Computed properties of Bi3NbO7 (C2221)

The starting structure is a calculated one from the Alexandria database (agm005968577).

VASP relaxed the cell in PBEsol, with PBE PAW potentials (O, Nb_sv, Bi_d), a 520 eV cutoff, Gaussian smearing of 0.1 eV. That geometry also served for the hybrid HSE06 (VASP). A copy was also relaxed with the machine-learned potential MACE-MPA-0.

Computing times, on virtual CPUs of a shared Intel Xeon server
Method | k-points | One run
PBEsol (VASP) | 4×4×3 | 5.3 min on 2 CPUs
r2SCAN (VASP) | 4×4×3 | 4.6 min on 4 CPUs
mBEEF (VASP) | 4×4×3 | 5.1 min on 4 CPUs
MN12-SX (VASP) | 2×2×2 | 18 min on 16 CPUs
HSE06 (VASP) | 3×3×2 | 29 min on 16 CPUs
MACE-MPA-0 | n/a | under 1 s on 1 CPU
One run is the wall time to compute the 22-atom cell from scratch, at fixed geometry with those k-points, plus any analysis of its bands, orbitals and charges, which differs between methods. Semilocal runs correct the energies, forces and stresses of HSE06 (VASP) for a coarse k-mesh, and a single run's time leaves them out.

Spin-orbit coupling is left out of the properties listed below, though the crystal holds Bi. The HSE06 k-mesh is coarse, which can put its gap about 0.05 eV off.

Method | Band gap (eV) | Formation energy (eV/atom) | Volume per atom (Å³) | Harmonic-mean electron mass (m_e)
PBEsol | 2.00 | −1.814 | 14.69 | 0.596
HSE06 | 3.04 | n/a | n/a | 0.606
MACE-MPA-0 | n/a | −1.868 | 15.41 | n/a

In PBEsol the gap is indirect; the valence edge is mainly O p; the conduction edge is mainly Nb d.

A sample of this composition has been made, with a cell that fits Fm-3m (Castro et al., 1998).

At 0 K, MACE-MPA-0 finds it unstable, with imaginary vibration at the zone centre (down to 97i cm⁻¹).

The crystal is orthorhombic (C2221). Its primitive cell in extended XYZ format, in Å:
22
Lattice="3.9272 -5.4252 0 3.9272 5.4252 0 0 0 7.5841" pbc="T T T"
O 3.927 -3.961 5.688
O 3.927 3.961 1.896
O 3.927 0.605 5.688
O 3.927 -0.605 1.896
O 3.927 3.931 5.688
O 3.927 -3.931 1.896
O 5.196 -1.409 4.198
O 2.659 1.409 0.406
O 5.196 1.409 3.386
O 2.659 -1.409 7.178
O 5.521 -1.259 7.315
O 2.334 1.259 3.523
O 5.521 1.259 0.269
O 2.334 -1.259 4.061
Nb 3.977 0 3.792
Nb 3.877 0 0
Bi 0.376 0 3.792
Bi 7.478 0 0
Bi 5.784 -2.606 1.963
Bi 2.07 2.606 5.755
Bi 5.784 2.606 5.621
Bi 2.07 -2.606 1.829